Relaxed structures: ZnCdIn4Se8

In ZnCdIn4Se8, every In atom was replaced by Sc, Ga or Bi. Each began in the structure of ZnCdIn4Se8, and the atoms and the lattice relaxed within its symmetry.

ZnCdSc4Se8 (C2), held on the lattice of ZnCdIn4Se8, relaxed in PBEsol (VASP):
{"group": "C2", "cell": {"a": 8.163, "b": 11.519, "c": 8.146, "beta": 90.27}, "sites": [["Cd", "2a", 0, 0.4909, 0], ["Sc", "2b", 0, 0.5029, 0.5], ["Sc", "2b", 0, 0.9999, 0.5], ["Sc", "4c", 0.2482, 0.2474, 0.7637], ["Se", "4c", 0.0121, 0.1227, 0.2404], ["Se", "4c", 0.0174, 0.6362, 0.7459], ["Se", "4c", 0.2376, 0.8632, 0.9737], ["Se", "4c", 0.2482, 0.3654, 0.4927], ["Zn", "2a", 0, 0.9884, 0]]}
